Crystal record: HgMnTe2 (P-4m2)

HgMnTe2 was built from HgZnTe2 (P-4m2; itself made from ZnTe by substitution) by replacing Zn by Mn.

The geometry is from PBE (VASP, 500 eV cutoff) under symmetry constraints. Single-point runs followed with r2SCAN (VASP). Values from the machine-learned potential PET-OMat-S follow a separate relaxation.

Computing times, on virtual CPUs of a shared server
Method | k-points | One run
PBE (VASP) | 8×8×6 | 4.4 min on 1 CPU
r2SCAN (VASP) | 8×8×6 | 4.7 min on 4 CPUs
HSE06 (VASP) | 5×5×3 | 7.7 min on 8 CPUs
PET-OMat-S | n/a | under 1 s on 1 CPU
One run is the wall time to compute the 4-atom cell from scratch, at fixed geometry with those k-points, plus any analysis of its bands, orbitals and charges, which differs between methods.

The density of states is a broadened average over interpolated bands, and can be 20% or more from the value at the Fermi level itself. The orbitals' densities at the program's own Fermi level add up to more than the PBE density of states. Two such values in three are over 10% too low, and some by half. Spin-orbit coupling is left out of the properties listed below, though the crystal holds Hg and Te. The formation energy's elemental references include antiferromagnetic fcc Mn. Bulk HgMnTe2 was computed with parallel spins. At its relaxed geometry under PBE, the lower of two antiparallel starts ends about 105 meV per magnetic atom lower, so the moment, gap and stability given are not the ground state's.

Property | Method and value
Band gap (eV) | PBE gives 0.00, r2SCAN gives 0.19
Formation energy (eV/atom) | PBE gives −0.130, PET-OMat-S gives −0.141
Spin moment per atom (μB) | PBE gives 1.24, r2SCAN gives 1.25
Volume per atom (Å³) | PBE gives 34.10, PET-OMat-S gives 34.06
Bulk modulus (GPa) | PET-OMat-S gives 36
Density of states at E_F (states/eV per atom) | PBE gives 0.10

It has no band gap in PBE, and the states at the Fermi level are mainly Mn d and Te p.

At 0 K, PET-OMat-S finds no imaginary vibration in a supercell of 32 atoms.

data_HgMnTe2
_symmetry_space_group_name_H-M 'P-4m2'
_symmetry_Int_Tables_number 115
_cell_length_a 4.607
_cell_length_b 4.607
_cell_length_c 6.426
_cell_angle_alpha 90
_cell_angle_beta 90
_cell_angle_gamma 90
loop_
_atom_site_label
_atom_site_fract_x
_atom_site_fract_y
_atom_site_fract_z
Mn1 0.5 0.5 0
Te1 0.5 0 0.2307
Hg1 0 0 0.5